Relaxed structures: Cd2MnO4

In Cd2MnO4, every Mn atom was replaced by V or Cr. Each began in the structure of Cd2MnO4, and the atoms and the lattice relaxed within its symmetry.

Cd2VO4 (Fmmm), held on the lattice of Cd2MnO4, relaxed in PBEsol (VASP):
{"group": "Fmmm", "cell": {"a": 5.142, "b": 5.143, "c": 11.903}, "sites": [["Cd", "8i", 0, 0, 0.3467], ["O", "8e", 0.25, 0.25, 0], ["O", "8i", 0, 0, 0.1648], ["V", "4a", 0, 0, 0]]}
